Relaxed structures: PbTiO3

A uniaxial stress strained PbTiO3 along [110]. Positive strain is tensile. The atoms and the rest of the lattice relaxed, so that the only stress is the imposed one.

PbTiO3 (P4mm), -1.6% uniaxial strain along [110], relaxed in PBEsol (VASP):
{"group": "Cmm2", "cell": {"a": 5.392, "b": 5.447, "c": 4.357}, "sites": [["O", "2b", 0, 0.5, 0.0083], ["O", "4c", 0.25, 0.25, 0.508], ["Pb", "2a", 0, 0, 0.8726], ["Ti", "2b", 0, 0.5, 0.4129]]}

PbTiO3 (P4mm), -1.6% uniaxial strain along [110], relaxed in r2SCAN (VASP):
{"group": "Cmm2", "cell": {"a": 5.381, "b": 5.441, "c": 4.516}, "sites": [["O", "2b", 0, 0.5, 0.0188], ["O", "4c", 0.25, 0.25, 0.5108], ["Pb", "2a", 0, 0, 0.862], ["Ti", "2b", 0, 0.5, 0.4074]]}

PbTiO3 (P4mm), -0.8% uniaxial strain along [110], relaxed in PBEsol (VASP):
{"group": "Cmm2", "cell": {"a": 5.436, "b": 5.468, "c": 4.26}, "sites": [["O", "2b", 0, 0.5, 0.0022], ["O", "4c", 0.25, 0.25, 0.5055], ["Pb", "2a", 0, 0, 0.879], ["Ti", "2b", 0, 0.5, 0.4176]]}

PbTiO3 (P4mm), -0.8% uniaxial strain along [110], relaxed in r2SCAN (VASP):
{"group": "Cmm2", "cell": {"a": 5.424, "b": 5.452, "c": 4.446}, "sites": [["O", "2b", 0, 0.5, 0.015], ["O", "4c", 0.25, 0.25, 0.5096], ["Pb", "2a", 0, 0, 0.8654], ["Ti", "2b", 0, 0.5, 0.4101]]}

PbTiO3 (P4mm), +0.8% uniaxial strain along [110], relaxed in PBEsol (VASP):
{"group": "Cmm2", "cell": {"a": 5.486, "b": 5.524, "c": 4.141}, "sites": [["O", "2b", 0, 0.5, 0.0053], ["O", "4c", 0.25, 0.25, 0.4982], ["Pb", "2a", 0, 0, 0.1132], ["Ti", "2b", 0, 0.5, 0.5754]]}

PbTiO3 (P4mm), +0.8% uniaxial strain along [110], relaxed in r2SCAN (VASP):
{"group": "Cmm2", "cell": {"a": 5.483, "b": 5.512, "c": 4.288}, "sites": [["O", "2b", 0, 0.5, 0.9943], ["O", "4c", 0.25, 0.25, 0.4938], ["Pb", "2a", 0, 0, 0.1257], ["Ti", "2b", 0, 0.5, 0.5827]]}

PbTiO3 (P4mm), +1.6% uniaxial strain along [110], relaxed in PBEsol (VASP):
{"group": "Cmm2", "cell": {"a": 5.488, "b": 5.567, "c": 4.102}, "sites": [["O", "2b", 0, 0.5, 0.0075], ["O", "4c", 0.25, 0.25, 0.4994], ["Pb", "2a", 0, 0, 0.1109], ["Ti", "2b", 0, 0.5, 0.5729]]}

PbTiO3 (P4mm), +1.6% uniaxial strain along [110], relaxed in PBE (CP2K) (doubtful: it relaxed to a cell whose proportions differ from the given one's by over 8%):
{"group": "Cmm2", "cell": {"a": 5.468, "b": 5.545, "c": 4.621}, "sites": [["O", "2b", 0, 0.5, 0.9722], ["O", "4c", 0.25, 0.25, 0.4899], ["Pb", "2a", 0, 0, 0.1446], ["Ti", "2b", 0, 0.5, 0.5936]]}

PbTiO3 (P4mm), +1.6% uniaxial strain along [110], other dimensions held, relaxed in PBEsol (VASP):
{"group": "Cmm2", "cell": {"a": 5.48, "b": 5.567, "c": 4.193}, "sites": [["O", "2b", 0, 0.5, 0.9999], ["O", "4c", 0.25, 0.25, 0.496], ["Pb", "2a", 0, 0, 0.1207], ["Ti", "2b", 0, 0.5, 0.5777]]}

PbTiO3 (P4mm), +1.6% uniaxial strain along [110], other dimensions held, relaxed in r2SCAN (VASP):
{"group": "Cmm2", "cell": {"a": 5.468, "b": 5.556, "c": 4.366}, "sites": [["O", "2b", 0, 0.5, 0.9876], ["O", "4c", 0.25, 0.25, 0.4916], ["Pb", "2a", 0, 0, 0.134], ["Ti", "2b", 0, 0.5, 0.5853]]}
